HfCoNiSi2 (C2)

HfCoNiSi2 was modelled from HfCoNiSi2 (I-4m2; itself made from HfNi2Si2 by substitution) by rearranging the Co and Ni atoms into a pattern of space group C2.

Method
PBE: plane-wave DFT (VASP), gave the structure
PET-OMat-S: machine-learned potential, relaxed for itself

Computing times, on virtual CPUs of a shared server
Method | k-points | One run
PBE (VASP) | 7×7×7 | 6 min on 16 CPUs
PET-OMat-S | n/a | under 1 s on 1 CPU
One run is the wall time to compute the 15-atom cell from scratch, at fixed geometry with those k-points, plus any analysis of its bands, orbitals and charges, which differs between methods.

The density of states is a broadened average over interpolated bands, and can be 20% or more from the value at the Fermi level itself. The spins were started parallel, and another order may lie lower.

Structure
data_HfCoNiSi2
_symmetry_space_group_name_H-M 'C2'
_symmetry_Int_Tables_number 5
_cell_length_a 5.283
_cell_length_b 15.822
_cell_length_c 5.516
_cell_angle_alpha 90
_cell_angle_beta 118.61
_cell_angle_gamma 90
loop_
_atom_site_label
_atom_site_fract_x
_atom_site_fract_y
_atom_site_fract_z
Si1 0.1186 0.4996 0.2408
Si2 0.1201 0.1664 0.2365
Si3 0.1195 0.834 0.2387
Co1 0 0.9162 0.5
Co2 0 0.5837 0.5
Ni1 0 0.2501 0.5
Co3 0 0.4169 0.5
Ni2 0 0.0835 0.5
Ni3 0 0.7497 0.5
Hf1 0 0.9996 0
Hf2 0 0.6662 0
Hf3 0 0.3341 0

Properties
Property | Method and value
Formation energy (eV/atom) | PBE gives −0.749, PET-OMat-S gives −0.742
Spin moment per atom (μB) | PBE gives 0.04
Volume per atom (Å³) | PBE gives 13.49, PET-OMat-S gives 13.44
Bulk modulus (GPa) | PET-OMat-S gives 179
Density of states within 0.4 eV of E_F (states/eV per atom) | PBE gives 0.61

It has no band gap in PBE, and the states at the Fermi level are mainly Co d and Ni d.

Stability
At 0 K, PET-OMat-S finds no imaginary vibration in a supercell of 60 atoms.